Relaxed structures: AgAl

Films of AgAl with (10-10) faces were cut to different thicknesses. Each has the bulk's composition, and bare surfaces. Indices refer to the conventional cell of the ordered crystal (R-3m). On the cubic axes of the simpler crystal in which Al and Ag aren't told apart, (10-10) is of the type {211}. The in-plane lattice was held at the bulk's, and all atoms relaxed.

The (10-10) surface of AgAl (R-3m), 4.2 Å film, relaxed in PBEsol (GPAW):
10
Lattice="13.1974 0 0 0 2.9166 0 0 0 16.371" pbc="T T F"
Ag 8.454 0 6.947
Al 1.891 0 7.008
Ag 4.112 1.458 6.994
Al 10.673 1.458 6.983
Ag 0 1.458 8.186
Al 6.599 1.458 8.186
Ag 4.743 0 9.424
Al 11.307 0 9.363
Al 2.525 1.458 9.388
Ag 9.085 1.458 9.377

The (10-10) surface of AgAl (R-3m), 5.1 Å film, relaxed in PBEsol (GPAW):
12
Lattice="13.1974 0 0 0 2.9166 0 0 0 17.2138" pbc="T T F"
Ag 3.816 1.458 6.361
Ag 8.484 0 7.234
Al 6.254 1.458 7.23
Al 1.891 0 7.378
Al 10.631 1.458 7.593
Ag 13.121 1.458 8.388
Ag 4.475 0 8.826
Al 6.965 0 9.62
Al 2.509 1.458 9.836
Al 11.342 0 9.984
Ag 9.113 1.458 9.98
Ag 0.583 0 10.853

The (10-10) surface of AgAl (R-3m), 5.9 Å film, relaxed in PBEsol (GPAW):
14
Lattice="13.1974 0 0 0 2.9166 0 0 0 18.0565" pbc="T T F"
Ag 4.109 1.458 6.63
Al 10.778 1.458 6.614
Ag 8.651 0 7.389
Al 2.051 0 7.462
Al 6.509 1.458 8.051
Ag 13.101 1.458 8.063
Ag 4.399 0 9.028
Al 10.998 0 9.028
Al 2.289 1.458 10.005
Ag 8.895 1.458 9.994
Al 6.747 0 10.594
Ag 0.148 0 10.668
Ag 4.689 1.458 11.426
Al 11.218 1.458 11.443

The (10-10) surface of AgAl (R-3m), 6.7 Å film, relaxed in PBEsol (GPAW):
16
Lattice="13.1974 0 0 0 2.9166 0 0 0 18.8993" pbc="T T F"
Al 1.701 0 6.86
Ag 3.877 1.458 6.94
Al 10.499 1.458 7.042
Ag 8.302 0 7.073
Ag 12.988 1.458 8.064
Al 6.359 1.458 8.168
Ag 4.374 0 9.339
Al 11.097 0 9.427
Al 2.101 1.458 9.472
Ag 8.824 1.458 9.56
Al 6.838 0 10.732
Ag 0.21 0 10.836
Ag 4.895 1.458 11.826
Al 2.698 0 11.857
Ag 9.32 0 11.959
Al 11.497 1.458 12.039
